Computed properties of CrMoP2 (P-3m1)

This crystal was modelled from MoN (P63mc) by replacing N by P, then making a 1 + 1 superlattice of Mo and Cr (0001) planes.

Method
Structure relaxed by r2SCAN in our DFT code. Relaxed separately: the hybrid HSE06 (our DFT code) and PBEsol (VASP).

Computing times, on virtual CPUs of a shared AMD EPYC server
Method | k-points | One run
r2SCAN (our DFT code) | 13×13×6 | 30 s on 1 CPU
r2SCAN (VASP) | 13×13×6 | not given
PBEsol (VASP) | 13×13×6 | not given
r2SCAN+rVV10 (VASP) | 13×13×6 | not given
r2SCAN-L (VASP) | 13×13×6 | not given
HSE06 (our DFT code) | 12×12×6 | 39 s on 4 CPUs
HSEsol (our DFT code) | 12×12×6 | 34 s on 4 CPUs
RPA@r2SCAN (VASP) | n/a | not given
PBEsol+DMFT (w2dynamics) | 14×14×6 | not given
One run is the wall time to compute the 4-atom cell from scratch, at fixed geometry with those k-points, plus any analysis of its bands, orbitals and charges, which differs between methods. The RPA's time for a cell covers about twenty starts of its program, on the primitive cell and several k-meshes, which count as one run. DMFT's k-points and times are for primitive cells, which can have fewer atoms, and one run covers its bands and all the iterations of its loop.

The properties listed below are for a state with no moment on Cr. The formation energy's elemental references include orthorhombic P. HSE06 tends to make a metal's bands too wide and its moments too large, so a GGA is often nearer to measurement. The density of states is a broadened average over interpolated bands, and can be 20% or more from the value at the Fermi level itself.

Properties
Property | r2SCAN | HSE06 | PBEsol
Formation energy (eV/atom) | −0.520 | −0.381 | −0.644
Volume per atom (Å³) | 13.34 | 13.00 | 13.05
Bulk modulus (GPa) | n/a | 228 | n/a
Density of states within 0.4 eV of E_F (states/eV per atom) | 0.50 | 0.32 | 0.55
Shear modulus (GPa) | n/a | 171 | n/a
Debye temperature from elasticity (K) | n/a | 706 | n/a

It has no band gap in r2SCAN, and the states at the Fermi level are mainly Cr d and Mo d. It has none in HSE06 or HSEsol either. Dynamical mean-field theory (PBEsol+DMFT in w2dynamics; U = 4.5 eV and J = 0.7 eV on Cr d; U = 3.2 eV and J = 0.53 eV on Mo d; a static U of 2 eV on P p) describes the paramagnet at 600 K. Such results depend on U and J, and some true Mott insulators stay metals. The paramagnet is a Fermi liquid. It has a mass enhancement of 1.3 and no large unscreened d moment.

Stability
At 0 K, HSE06 finds no imaginary vibration at the zone centre. The RPA's numerical error is about 5 meV per atom in a crystal with a clear gap and 15 in one without, or at times three times that, so it doesn't resolve smaller differences. Its formation energies count from magnetic elements whose own energies can be 0.1 to 0.2 eV per atom off. In RPA@r2SCAN (VASP), at the r2SCAN geometry, this crystal's formation energy from the elements is −0.559 eV/atom.

Structure
The crystal is trigonal (P-3m1). Its primitive cell in POSCAR format:
CrMoP2
1.0
3.1647 0 0
-1.5823 2.7407 0
0 0 6.1515
P Cr Mo
2 1 1
Direct
0.6667 0.3333 0.7657
0.3333 0.6667 0.235
0 0 0.0003
0 0 0.5003